InGeBiS (P3m1)

This crystal was derived from InGeAsS (P3m1) by replacing As by Bi.

Structure relaxed by r2SCAN+D3(BJ) in the program VASP. Relaxed separately: the hybrid HSE06+D3(BJ) (VASP) and rev-vdW-DF2 (Quantum ESPRESSO).

Computing times, on virtual CPUs of a shared Intel Xeon server
Method | k-points | One run
r2SCAN+D3(BJ) (VASP) | 8×8×4 | not given
rev-vdW-DF2 (Quantum ESPRESSO) | 8×8×4 | 4.3 min on 2 CPUs
mBEEF (VASP) | 8×8×4 | not given
CAM-B3LYP (VASP) | 5×5×2 | not given
HSE06+D3(BJ) (VASP) | 4×4×2 | not given
One run is the wall time to compute the 4-atom cell from scratch, at fixed geometry with those k-points, plus any analysis of its bands, orbitals and charges, which differs between methods. Semilocal runs correct the energies, forces and stresses of HSE06+D3(BJ) (VASP) for a coarse k-mesh, and a single run's time leaves them out.

Spin-orbit coupling is left out of the properties listed below, though the crystal holds Bi. The formation energy's elemental references include the S8 molecule. HSE06+D3(BJ) (VASP): In tests on layered crystals, this functional made a layer's own lattice about 1% too small, and put the layers about 3% too close. The HSE06+D3(BJ) k-mesh is coarse, which can put its gap about 0.05 eV off.

data_InGeBiS
_symmetry_space_group_name_H-M 'P3m1'
_symmetry_Int_Tables_number 156
_cell_length_a 4.097
_cell_length_b 4.097
_cell_length_c 7.954
_cell_angle_alpha 90
_cell_angle_beta 90
_cell_angle_gamma 120
loop_
_atom_site_label
_atom_site_fract_x
_atom_site_fract_y
_atom_site_fract_z
S1 0.6667 0.3333 0.8489
Ge1 0 0 0.3067
Bi1 0.3333 0.6667 0.4713
In1 0 0 0.98

In has 1 Ge at 2.60 and 3 S at 2.58 Å.

Property | r2SCAN+D3(BJ) | HSE06+D3(BJ) | rev-vdW-DF2
Band gap (eV) | 0.52 | 0.50 | 0.24
Formation energy (eV/atom) | −0.269 | −0.222 | −0.202
Volume per atom (Å³) | 28.90 | 27.50 | 29.25
Bulk modulus (GPa) | n/a | n/a | 31
Harmonic-mean electron mass (m_e) | 0.322 | 0.220 | n/a
Harmonic-mean hole mass (m_e) | 0.30 | 0.22 | n/a

CAM-B3LYP typically makes a semiconductor's gap 2.5 eV too wide. The hybrid CAM-B3LYP in the program VASP disagrees on the band gap, giving 2.70 eV.

At 0 K, r2SCAN+D3(BJ) finds no imaginary vibration at the zone centre.